Relaxed structures: Si3N4

One point defect at a time was put into Si3N4: N vacancy (site 1 of 2); Si vacancy; Li interstitial. The perfect cell has 28 atoms. Its lattice was held, and the atoms relaxed.

A neutral N vacancy (site 1 of 2) in Si3N4 (P63/m), 28-atom cell, spin-polarized, relaxed in LDA (Quantum ESPRESSO):
{"group": "P-6", "cell": {"a": 7.577, "c": 5.785}, "sites": [["N", "1f", "2/3", "1/3", 0.5], ["N", "2h", "1/3", "2/3", 0.2496], ["N", "3j", 0.032, 0.3266, 0], ["N", "3k", 0.0338, 0.3276, 0.5], ["N", "6l", 0.3371, 0.3024, 0.2493], ["Si", "3j", 0.4198, 0.2353, 0], ["Si", "3k", 0.4048, 0.2283, 0.5], ["Si", "6l", 0.1778, 0.4056, 0.2489]]}

A neutral Si vacancy in Si3N4 (P63/m), 28-atom cell, spin-polarized, relaxed in LDA (Quantum ESPRESSO):
27
Lattice="0 0 -5.7853 3.7886 -6.562 0 -3.7886 -6.562 0" pbc="T T T"
N -1.318 -6.695 -5.213
N -1.06 -10.978 -5.076
N 2.448 -8.475 -5.065
Si 1.316 -5.42 -5.068
Si -1.611 -5.049 -5.079
N -0.032 -4.35 -5.076
Si 0.243 -2.636 -5.041
Si -0.282 -10.508 -3.616
N 0.129 -8.861 -3.616
Si 1.618 -8.03 -3.616
N 1.394 -6.336 -3.616
N -2.472 -4.668 -3.616
N 1.068 -2.275 -3.616
N -1.06 -10.978 -2.156
N 2.448 -8.475 -2.167
Si 1.316 -5.42 -2.164
Si -1.611 -5.049 -2.153
N -0.032 -4.35 -2.156
Si 0.243 -2.636 -2.191
N -1.318 -6.695 -2.019
Si -0.247 -10.469 -0.723
N 0.01 -8.77 -0.723
Si 1.593 -8.073 -0.723
Si -1.387 -7.758 -0.723
N 1.39 -6.361 -0.723
N -2.442 -4.517 -0.723
N 1.024 -2.204 -0.723

A neutral Li interstitial in Si3N4 (P63/m), 28-atom cell, relaxed in LDA (Quantum ESPRESSO):
{"group": "P-3", "cell": {"a": 7.577, "c": 5.785}, "sites": [["Li", "1a", 0, 0, 0], ["N", "2d", "1/3", "2/3", 0.1251], ["N", "2d", "1/3", "2/3", 0.6284], ["N", "6g", 0.0292, 0.3307, 0.3755], ["N", "6g", 0.0295, 0.3214, 0.8764], ["Si", "6g", 0.174, 0.4082, 0.1273], ["Si", "6g", 0.1742, 0.4067, 0.6246]]}
